Relaxed structures: SnMoTe4

One point defect at a time was put into SnMoTe4: Te-on-Sn antisite; Sn-on-Te antisite (next to 3 Sn); H interstitial. The perfect cell has 24 atoms. Its lattice was held, and the atoms relaxed.

SnMoTe4 (P-6m2), relaxed in r2SCAN+rVV10:
{"group": "P-6m2", "cell": {"a": 3.64, "c": 14.909}, "sites": [["Mo", "1c", "1/3", "2/3", 0], ["Sn", "1b", 0, 0, 0.5], ["Te", "2g", 0, 0, 0.118], ["Te", "2h", "1/3", "2/3", 0.3545]]}

A neutral Te-on-Sn antisite in SnMoTe4 (P-6m2), 24-atom cell, relaxed in r2SCAN+rVV10:
{"group": "P-6m2", "cell": {"a": 7.28, "c": 14.909}, "sites": [["Mo", "1e", "2/3", "1/3", 0], ["Mo", "3j", 0.1663, 0.3327, 0], ["Sn", "3k", 0.5016, 0.0032, 0.5], ["Te", "1b", 0, 0, 0.5], ["Te", "2g", 0, 0, 0.1184], ["Te", "2i", "2/3", "1/3", 0.3545], ["Te", "6n", 0.0001, 0.5, 0.1181], ["Te", "6n", 0.1704, 0.3409, 0.3541]]}

A neutral Te-on-Sn antisite in SnMoTe4 (P-6m2), 24-atom cell, relaxed in rVV10:
{"group": "P-6m2", "cell": {"a": 7.365, "c": 15.074}, "sites": [["Mo", "1e", "2/3", "1/3", 0], ["Mo", "3j", 0.1665, 0.333, 0], ["Sn", "3k", 0.5006, 0.0011, 0.5], ["Te", "1b", 0, 0, 0.5], ["Te", "2g", 0, 0, 0.1191], ["Te", "2i", "2/3", "1/3", 0.3514], ["Te", "6n", 0.0002, 0.5001, 0.1191], ["Te", "6n", 0.1689, 0.3379, 0.3492]]}

A neutral Sn-on-Te antisite (next to 3 Sn) in SnMoTe4 (P-6m2), 24-atom cell, relaxed in r2SCAN+rVV10:
{"group": "P3m1", "cell": {"a": 7.28, "c": 14.909}, "sites": [["Mo", "1a", 0, 0, 0.9991], ["Mo", "3d", 0.0008, 0.5004, 0.0011], ["Sn", "1a", 0, 0, 0.3427], ["Sn", "1b", "1/3", "2/3", 0.4737], ["Sn", "3d", 0.3119, 0.156, 0.512], ["Te", "1a", 0, 0, 0.67], ["Te", "1b", "1/3", "2/3", 0.1195], ["Te", "1b", "1/3", "2/3", 0.8827], ["Te", "3d", 0.0201, 0.5101, 0.6414], ["Te", "3d", 0.3308, 0.1654, 0.1182], ["Te", "3d", 0.3354, 0.1677, 0.8827], ["Te", "3d", 0.5105, 0.021, 0.3487]]}

A neutral Sn-on-Te antisite (next to 3 Sn) in SnMoTe4 (P-6m2), 24-atom cell, relaxed in rVV10:
{"group": "P3m1", "cell": {"a": 7.365, "c": 15.074}, "sites": [["Mo", "1a", 0, 0, 0.9989], ["Mo", "3d", 0.0014, 0.5007, 0.0015], ["Sn", "1a", 0, 0, 0.3279], ["Sn", "1b", "1/3", "2/3", 0.48], ["Sn", "3d", 0.3129, 0.1565, 0.5111], ["Te", "1a", 0, 0, 0.6722], ["Te", "1b", "1/3", "2/3", 0.121], ["Te", "1b", "1/3", "2/3", 0.8817], ["Te", "3d", 0.0097, 0.5048, 0.6477], ["Te", "3d", 0.3299, 0.165, 0.1192], ["Te", "3d", 0.3357, 0.1678, 0.8818], ["Te", "3d", 0.5072, 0.0145, 0.3449]]}

A neutral H interstitial in SnMoTe4 (P-6m2), 24-atom cell, relaxed in r2SCAN+rVV10:
{"group": "P3m1", "cell": {"a": 7.28, "c": 14.909}, "sites": [["H", "1c", "2/3", "1/3", 0.3345], ["Mo", "1a", 0, 0, 0.9957], ["Mo", "3d", 0.0001, 0.5001, 0.9954], ["Sn", "1b", "1/3", "2/3", 0.5062], ["Sn", "3d", 0.3318, 0.1659, 0.4964], ["Te", "1a", 0, 0, 0.3466], ["Te", "1a", 0, 0, 0.6398], ["Te", "1b", "1/3", "2/3", 0.1134], ["Te", "1b", "1/3", "2/3", 0.8773], ["Te", "3d", 0.0076, 0.5038, 0.349], ["Te", "3d", 0.3331, 0.1665, 0.8775], ["Te", "3d", 0.3338, 0.1669, 0.1135], ["Te", "3d", 0.5025, 0.005, 0.6416]]}

A neutral H interstitial in SnMoTe4 (P-6m2), 24-atom cell, relaxed in rVV10:
{"group": "P3m1", "cell": {"a": 7.365, "c": 15.074}, "sites": [["H", "1c", "2/3", "1/3", 0.3264], ["Mo", "1a", 0, 0, 0.9954], ["Mo", "3d", 0.5001, 0.0001, 0.995], ["Sn", "1b", "1/3", "2/3", 0.5176], ["Sn", "3d", 0.3446, 0.1723, 0.4969], ["Te", "1a", 0, 0, 0.3418], ["Te", "1a", 0, 0, 0.6416], ["Te", "1b", "1/3", "2/3", 0.1134], ["Te", "1b", "1/3", "2/3", 0.8762], ["Te", "3d", 0.0177, 0.5088, 0.3348], ["Te", "3d", 0.333, 0.1665, 0.8763], ["Te", "3d", 0.334, 0.167, 0.1141], ["Te", "3d", 0.5029, 0.0058, 0.6566]]}
